Relaxed structures: Cu2CdSiSe3Te

Films of Cu2CdSiSe3Te with (010) faces were cut to different thicknesses. Each has the bulk's composition, and bare surfaces. Indices refer to the conventional cell of the ordered crystal (Cm). On the tetragonal axes of the simpler crystal in which Se and Te aren't told apart, (010) is of the type {110}. The in-plane lattice was held at the bulk's, and all atoms relaxed.

Cu2CdSiSe3Te (Cm), relaxed in SOGGA (VASP):
{"group": "Cm", "cell": {"a": 8.194, "b": 8.15, "c": 6.802, "beta": 125.99}, "sites": [["Cd", "2a", 0.0065, 0.5, 0.5233], ["Cu", "4b", 0.4971, 0.2637, 0.9995], ["Se", "2a", 0.1088, 0, 0.2521], ["Se", "4b", 0.1423, 0.2239, 0.7808], ["Si", "2a", 0.0228, 0, 0.5203], ["Te", "2a", 0.144, 0.5, 0.2356]]}

The (010) surface of Cu2CdSiSe3Te (Cm), 4.1 Å film, relaxed in HSE06 (VASP):
8
Lattice="7.0395 -0.0048 0 -2.0069 6.6285 0 0 0 16.8719" pbc="T T F"
Se 2.649 1.533 6.551
Cu 1.855 3.63 7.191
Si 3.429 0.472 8.436
Cd 0.588 1.439 8.436
Se 0.386 4.988 8.436
Te 3.714 6.163 8.436
Cu 1.855 3.63 9.681
Se 2.649 1.533 10.321

The (010) surface of Cu2CdSiSe3Te (Cm), 4.1 Å film, relaxed in PBEsol (GPAW):
8
Lattice="6.9551 -0.0085 0 -1.9863 6.5506 0 0 0 16.8719" pbc="T T F"
Se 2.649 1.547 6.525
Cu 1.794 3.566 7.226
Si 3.408 0.487 8.436
Cd 0.584 1.435 8.436
Se 0.332 4.924 8.436
Te 3.696 6.03 8.436
Cu 1.794 3.566 9.646
Se 2.649 1.547 10.347

The (010) surface of Cu2CdSiSe3Te (Cm), 4.1 Å film, relaxed in r2SCAN (VASP):
8
Lattice="6.9958 0.0096 0 -1.9809 6.59 0 0 0 16.8719" pbc="T T F"
Se 2.68 1.55 6.532
Cu 1.818 3.578 7.222
Si 3.418 0.485 8.436
Cd 0.552 1.492 8.436
Se 0.369 4.954 8.436
Te 3.73 6.115 8.436
Cu 1.818 3.578 9.649
Se 2.68 1.55 10.34

The (010) surface of Cu2CdSiSe3Te (Cm), 4.1 Å film, relaxed in SOGGA (VASP):
8
Lattice="6.9207 0.0086 0 -1.9604 6.5129 0 0 0 16.8719" pbc="T T F"
Se 2.642 1.551 6.528
Cu 1.809 3.567 7.235
Si 3.382 0.487 8.436
Cd 0.579 1.429 8.436
Se 0.329 4.897 8.436
Te 3.687 5.978 8.436
Cu 1.809 3.567 9.636
Se 2.642 1.551 10.344

The (010) surface of Cu2CdSiSe3Te (Cm), 8.2 Å film, relaxed in HSE06 (VASP):
16
Lattice="7.0395 -0.0048 0 -2.0069 6.6285 0 0 0 20.962" pbc="T T F"
Se 2.294 0.725 6.388
Cu 2.038 2.84 7.183
Te 5.864 0.644 7.984
Si 3.375 0.226 8.25
Se 1.476 4.516 8.643
Cd -0.783 3.165 8.989
Se 2.34 1.079 10.152
Cu 0.01 0.253 10.258
Cu 2.527 3.564 10.704
Se 4.856 4.391 10.81
Cd 1.733 6.477 11.973
Se 5.999 1.2 12.319
Si 5.891 3.537 12.712
Te 1.341 3.961 12.978
Cu 4.554 6.152 13.779
Se 4.811 4.037 14.574

The (010) surface of Cu2CdSiSe3Te (Cm), 8.2 Å film, relaxed in PBEsol (GPAW):
16
Lattice="6.9551 -0.0085 0 -1.9863 6.5506 0 0 0 20.962" pbc="T T F"
Se 2.162 0.707 6.443
Cu 1.948 2.737 7.393
Te 5.835 0.598 7.909
Si 3.331 0.275 8.294
Se 1.476 4.468 8.775
Cd -0.708 3.024 9.057
Cu 0.038 0.336 10.17
Se 2.326 1.133 10.237
Se 4.811 4.404 10.725
Cu 2.523 3.607 10.792
Cd 1.777 6.295 11.905
Se 5.946 1.189 12.187
Si 5.815 3.546 12.668
Te 1.364 3.878 13.053
Cu 4.432 6.008 13.569
Se 4.647 3.978 14.519

The (010) surface of Cu2CdSiSe3Te (Cm), 8.2 Å film, relaxed in r2SCAN (VASP):
16
Lattice="6.9958 0.0096 0 -1.9809 6.59 0 0 0 20.962" pbc="T T F"
Se 2.27 0.747 6.386
Cu 2.017 2.803 7.276
Te 5.854 0.61 7.955
Si 3.349 0.247 8.257
Se 1.47 4.489 8.69
Cd -0.766 3.091 9.007
Cu 0.017 0.309 10.231
Se 2.328 1.115 10.176
Cu 2.524 3.609 10.731
Se 4.835 4.415 10.786
Cd 1.741 6.391 11.955
Se 5.958 1.199 12.272
Si 5.857 3.547 12.705
Te 1.365 3.9 13.007
Cu 4.525 6.103 13.686
Se 4.778 4.047 14.576

The (010) surface of Cu2CdSiSe3Te (Cm), 8.2 Å film, relaxed in SOGGA (VASP):
16
Lattice="6.9207 0.0086 0 -1.9604 6.5129 0 0 0 20.962" pbc="T T F"
Se 2.131 0.712 6.455
Cu 1.943 2.707 7.465
Te 5.81 0.597 7.894
Si 3.31 0.298 8.296
Se 1.486 4.465 8.804
Cd -0.674 2.985 9.091
Cu 0.043 0.337 10.16
Se 2.311 1.151 10.236
Se 4.792 4.411 10.726
Cu 2.523 3.598 10.802
Cd 1.806 6.246 11.871
Se 5.926 1.213 12.158
Si 5.79 3.559 12.666
Te 1.37 3.849 13.068
Cu 4.423 5.968 13.497
Se 4.611 3.973 14.507

The (010) surface of Cu2CdSiSe3Te (Cm), 12.3 Å film, relaxed in HSE06 (VASP):
24
Lattice="7.0395 -0.0048 0 -2.0069 6.6285 0 0 0 25.052" pbc="T T F"
Se 2.316 0.655 6.408
Cu 2.07 2.8 7.067
Te 5.864 0.578 8.068
Si 3.374 0.169 8.29
Se 1.432 4.454 8.495
Cd -0.806 3.145 8.921
Se 2.333 0.948 10.216
Cu -0.052 0.263 10.381
Cu 2.556 3.363 10.37
Se 4.78 4.351 10.726
Cd 3.507 0.213 12.526
Se 6.023 1.133 12.526
Si 5.88 3.44 12.526
Te 1.284 4.036 12.526
Se 4.78 4.351 14.326
Cu -0.052 0.263 14.671
Cu 2.556 3.363 14.682
Se 2.333 0.948 14.836
Cd -0.806 3.145 16.131
Se 1.432 4.454 16.557
Si 3.374 0.169 16.762
Te 5.864 0.578 16.984
Cu 2.07 2.8 17.985
Se 2.316 0.655 18.644

The (010) surface of Cu2CdSiSe3Te (Cm), 12.3 Å film, relaxed in PBEsol (GPAW):
24
Lattice="6.9551 -0.0085 0 -1.9863 6.5506 0 0 0 25.052" pbc="T T F"
Se 2.224 0.629 6.442
Cu 2.052 2.698 7.26
Te 5.837 0.543 8.078
Si 3.328 0.202 8.33
Se 1.402 4.394 8.577
Cd -0.772 3.045 9.038
Se 2.279 0.964 10.283
Cu -0.068 0.31 10.392
Cu 2.544 3.335 10.386
Se 4.699 4.357 10.706
Cd 3.484 0.195 12.526
Se 5.978 1.086 12.526
Si 5.804 3.426 12.526
Te 1.318 3.978 12.526
Se 4.699 4.357 14.346
Cu -0.068 0.31 14.66
Cu 2.544 3.335 14.666
Se 2.279 0.964 14.769
Cd -0.772 3.045 16.014
Se 1.402 4.394 16.475
Si 3.328 0.202 16.722
Te 5.837 0.543 16.974
Cu 2.052 2.698 17.792
Se 2.224 0.629 18.61

The (010) surface of Cu2CdSiSe3Te (Cm), 12.3 Å film, relaxed in r2SCAN (VASP):
24
Lattice="6.9958 0.0096 0 -1.9809 6.59 0 0 0 25.052" pbc="T T F"
Se 2.316 0.684 6.391
Cu 2.087 2.773 7.155
Te 5.86 0.558 8.07
Si 3.355 0.189 8.287
Se 1.421 4.429 8.524
Cd -0.812 3.108 8.926
Se 2.302 0.963 10.225
Cu -0.063 0.271 10.383
Cu 2.545 3.353 10.375
Se 4.736 4.358 10.719
Cd 3.483 0.219 12.526
Se 6.008 1.111 12.526
Si 5.842 3.433 12.526
Te 1.304 4.009 12.526
Se 4.736 4.358 14.333
Cu -0.063 0.271 14.669
Cu 2.545 3.353 14.677
Se 2.302 0.963 14.827
Cd -0.812 3.108 16.126
Se 1.421 4.429 16.528
Si 3.355 0.189 16.765
Te 5.86 0.558 16.982
Cu 2.087 2.773 17.897
Se 2.316 0.684 18.661
